Relaxed structures: BiSbSe3

Biaxial strain was applied to a sheet of BiSbSe3 in its plane. Positive strain is tensile. Only the atoms relaxed in the strained cells.

A sheet of BiSbSe3, -1.2% biaxial strain in its plane, relaxed in PBE (GPAW):
5
Lattice="4.0682 0 0 -2.0341 3.525 0 0 0 19.9453" pbc="T T F"
Se 2.034 1.174 6.445
Sb 0 2.349 7.988
Se 0 0 9.876
Bi 2.034 1.176 11.877
Se 0 2.351 13.503

A sheet of BiSbSe3, +1.2% biaxial strain in its plane, relaxed in PBE (GPAW):
5
Lattice="4.167 0 0 -2.0835 3.6107 0 0 0 19.9453" pbc="T T F"
Se 2.083 1.203 6.528
Sb 0 2.406 8.025
Se 0 0 9.879
Bi 2.084 1.204 11.84
Se 0 2.408 13.418

A sheet of BiSbSe3, +2.4% biaxial strain in its plane, relaxed in PBE (GPAW):
5
Lattice="4.2164 0 0 -2.1082 3.6535 0 0 0 19.9453" pbc="T T F"
Se 2.108 1.217 6.569
Sb 0 2.434 8.044
Se 0 0 9.88
Bi 2.108 1.218 11.821
Se 0 2.437 13.375
